Relaxed structures: K2AcLaS4

One point defect at a time was put into K2AcLaS4: Ac vacancy; Cu interstitial. The perfect cell has 32 atoms. Its lattice was held, and the atoms relaxed.

K2AcLaS4 (P2/m), relaxed in PBEsol:
{"group": "P2/m", "cell": {"a": 7.471, "b": 4.312, "c": 7.666, "beta": 108.94}, "sites": [["Ac", "1g", 0.5, 0, 0.5], ["K", "1a", 0, 0, 0], ["K", "1e", 0.5, 0.5, 0], ["La", "1f", 0, 0.5, 0.5], ["S", "2m", 0.2301, 0, 0.7103], ["S", "2n", 0.2549, 0.5, 0.2856]]}

K2AcLaS4 (P2/m), relaxed in r2SCAN+D4:
{"group": "P2/m", "cell": {"a": 7.533, "b": 4.348, "c": 7.715, "beta": 108.98}, "sites": [["Ac", "1g", 0.5, 0, 0.5], ["K", "1a", 0, 0, 0], ["K", "1e", 0.5, 0.5, 0], ["La", "1f", 0, 0.5, 0.5], ["S", "2m", 0.2311, 0, 0.7125], ["S", "2n", 0.2545, 0.5, 0.2838]]}

A neutral Ac vacancy in K2AcLaS4 (P2/m), 32-atom cell, spin-polarized, relaxed in r2SCAN:
{"group": "C2/m", "cell": {"a": 15.11, "b": 17.443, "c": 8.902, "beta": 124.47}, "sites": [["Ac", "2d", 0, 0.5, 0.5], ["Ac", "4h", 0, 0.2469, 0.5], ["K", "2a", 0, 0, 0], ["K", "2b", 0, 0.5, 0], ["K", "4g", 0, 0.2551, 0], ["K", "8j", 0.244, 0.1224, 0.9911], ["La", "8j", 0.2496, 0.1254, 0.4952], ["S", "4i", 0.2397, 0.5, 0.7139], ["S", "4i", 0.2459, 0, 0.7089], ["S", "8j", 0.0141, 0.3747, 0.2852], ["S", "8j", 0.0189, 0.1291, 0.2788], ["S", "8j", 0.2404, 0.249, 0.7129]]}

A neutral Ac vacancy in K2AcLaS4 (P2/m), 32-atom cell, spin-polarized, relaxed in PBEsol:
{"group": "C2/m", "cell": {"a": 14.942, "b": 17.247, "c": 8.798, "beta": 124.49}, "sites": [["Ac", "2d", 0, 0.5, 0.5], ["Ac", "4h", 0, 0.2464, 0.5], ["K", "2a", 0, 0, 0], ["K", "2b", 0, 0.5, 0], ["K", "4g", 0, 0.2559, 0], ["K", "8j", 0.2435, 0.122, 0.9898], ["La", "8j", 0.2494, 0.1247, 0.496], ["S", "4i", 0.2396, 0.5, 0.7135], ["S", "4i", 0.2499, 0.5, 0.2887], ["S", "8j", 0.014, 0.3745, 0.2866], ["S", "8j", 0.0194, 0.1307, 0.277], ["S", "8j", 0.2399, 0.249, 0.7117]]}

A neutral Ac vacancy in K2AcLaS4 (P2/m), 32-atom cell, spin-polarized, relaxed in r2SCAN+D4:
{"group": "C2/m", "cell": {"a": 15.067, "b": 17.392, "c": 8.858, "beta": 124.55}, "sites": [["Ac", "2d", 0, 0.5, 0.5], ["Ac", "4h", 0, 0.2469, 0.5], ["K", "2a", 0, 0, 0], ["K", "2b", 0, 0.5, 0], ["K", "4g", 0, 0.2545, 0], ["K", "8j", 0.2441, 0.1223, 0.9911], ["La", "8j", 0.2496, 0.1253, 0.4957], ["S", "4i", 0.2401, 0.5, 0.7147], ["S", "4i", 0.2451, 0, 0.7094], ["S", "8j", 0.0136, 0.3747, 0.2837], ["S", "8j", 0.0184, 0.1283, 0.2788], ["S", "8j", 0.241, 0.2491, 0.7143]]}

A neutral Cu interstitial in K2AcLaS4 (P2/m), 32-atom cell, relaxed in r2SCAN:
33
Lattice="5.0393 0 7.3387 -7.5551 8.7213 0.0012 -7.5551 -8.7213 0.0012" pbc="T T T"
K -7.555 -8.71 0.01
K -11.343 -2.242 0.041
K -3.845 -2.176 0.033
K -7.555 -0.055 0.01
K -11.4 2.132 0.035
K -3.788 2.198 0.04
K -7.579 4.339 0.061
K -7.666 -4.383 0.326
S -6.415 -6.614 2.114
S -6.415 -2.151 2.114
S -10.056 -0.071 2.106
S -2.501 0.027 2.105
S -6.286 2.122 2.102
S -6.286 6.556 2.102
S -2.495 -4.383 2.224
S -2.556 4.339 2.21
Ac -5.223 -4.383 3.597
La -1.186 -2.061 3.581
La -8.741 2.017 3.583
Ac -5.025 -0.057 3.722
Ac 2.53 0.013 3.721
La -8.885 -2.21 3.752
La -1.33 2.166 3.751
Ac -5.094 4.339 3.752
Cu -2.485 -4.383 4.805
S -3.652 -6.39 5.258
S -7.657 -4.383 5.288
S -0.208 -4.383 5.26
S -3.652 -2.375 5.258
S -7.598 -0.053 5.268
S -0.043 0.008 5.267
S -3.791 2.138 5.337
S -3.791 6.539 5.337

A neutral Cu interstitial in K2AcLaS4 (P2/m), 32-atom cell, relaxed in PBEsol:
33
Lattice="4.9834 0 7.2506 -7.4709 8.6233 0.001 -7.4709 -8.6233 0.001" pbc="T T T"
K -7.47 -8.613 0.01
K -11.215 -2.219 0.042
K -3.806 -2.148 0.035
K -7.47 -0.053 0.01
K -11.277 2.105 0.036
K -3.744 2.176 0.041
K -7.492 4.29 0.065
K -7.584 -4.333 0.321
S -6.353 -6.546 2.091
S -6.353 -2.121 2.091
S -9.941 -0.075 2.083
S -2.47 0.032 2.082
S -6.208 2.094 2.081
S -6.208 6.485 2.081
S -2.465 -4.333 2.214
S -2.529 4.29 2.191
La -1.168 -2.033 3.537
La -8.639 1.989 3.538
Ac -5.174 -4.333 3.55
La -8.788 -2.186 3.709
Ac -4.965 -0.059 3.682
Ac 2.506 0.016 3.681
La -1.317 2.143 3.708
Ac -5.04 4.29 3.713
Cu -2.463 -4.333 4.716
S -3.608 -6.318 5.184
S -7.576 -4.333 5.224
S -0.208 -4.333 5.185
S -3.608 -2.348 5.184
S -7.513 -0.054 5.201
S -0.042 0.011 5.2
S -3.748 2.116 5.275
S -3.748 6.464 5.275

A neutral Cu interstitial in K2AcLaS4 (P2/m), 32-atom cell, relaxed in r2SCAN+D4:
33
Lattice="5.0248 0 7.2944 -7.5334 8.6962 0.0012 -7.5334 -8.6962 0.0012" pbc="T T T"
K -7.534 -8.685 0.009
K -11.307 -2.237 0.038
K -3.835 -2.173 0.035
K -7.534 -0.055 0.009
K -11.368 2.129 0.036
K -3.774 2.193 0.037
K -7.557 4.326 0.062
K -7.643 -4.37 0.325
S -6.397 -6.597 2.092
S -6.397 -2.143 2.092
S -10.026 -0.071 2.083
S -2.493 0.027 2.082
S -6.268 2.116 2.079
S -6.268 6.536 2.079
S -2.489 -4.37 2.2
S -2.549 4.326 2.189
Ac -5.209 -4.37 3.573
La -1.182 -2.055 3.558
La -8.716 2.011 3.559
La -8.86 -2.203 3.731
Ac -5.01 -0.056 3.701
Ac 2.524 0.012 3.7
La -1.326 2.159 3.729
Ac -5.081 4.326 3.73
Cu -2.479 -4.37 4.778
S -3.643 -6.374 5.235
S -0.206 -4.37 5.238
S -3.643 -2.366 5.235
S -7.576 -0.052 5.246
S -0.043 0.008 5.245
S -7.635 -4.37 5.266
S -3.78 2.133 5.316
S -3.78 6.519 5.316
